Relaxed structures: FeSb2

In FeSb2, every Sb atom was replaced by P, As or Pb. Each began in the structure of FeSb2, and the atoms and the lattice relaxed within its symmetry.

FeP2 (Pnnm), relaxed in PBEsol (GPAW):
{"group": "Pnnm", "cell": {"a": 4.936, "b": 5.6, "c": 2.694}, "sites": [["Fe", "2a", 0, 0, 0], ["P", "4g", 0.1708, 0.3668, 0]]}

FePb2 (Pnnm), held on the lattice of FeSb2, spin-polarized, relaxed in PBEsol (GPAW):
{"group": "Pnnm", "cell": {"a": 5.77, "b": 6.428, "c": 3.114}, "sites": [["Fe", "2a", 0, 0, 0], ["Pb", "4g", 0.2143, 0.3326, 0]]}
